Relaxed structures: LiInHf2O6

In LiInHf2O6, every In atom was replaced by Al, Sc or Ga. Each began in the structure of LiInHf2O6, and the atoms and the lattice relaxed within its symmetry.

LiGaHf2O6 (Pmm2), held on the lattice of LiInHf2O6, relaxed in PBEsol (VASP):
{"group": "Pmm2", "cell": {"a": 3.545, "b": 7.933, "c": 4.967}, "sites": [["Ga", "1a", 0, 0, 0.8307], ["Hf", "2h", 0.5, 0.2412, 0.4139], ["Li", "1b", 0, 0.5, 0.6406], ["O", "1c", 0.5, 0, 0.5947], ["O", "1d", 0.5, 0.5, 0.439], ["O", "2g", 0, 0.2432, 0.5983], ["O", "2h", 0.5, 0.1674, 0.0451]]}
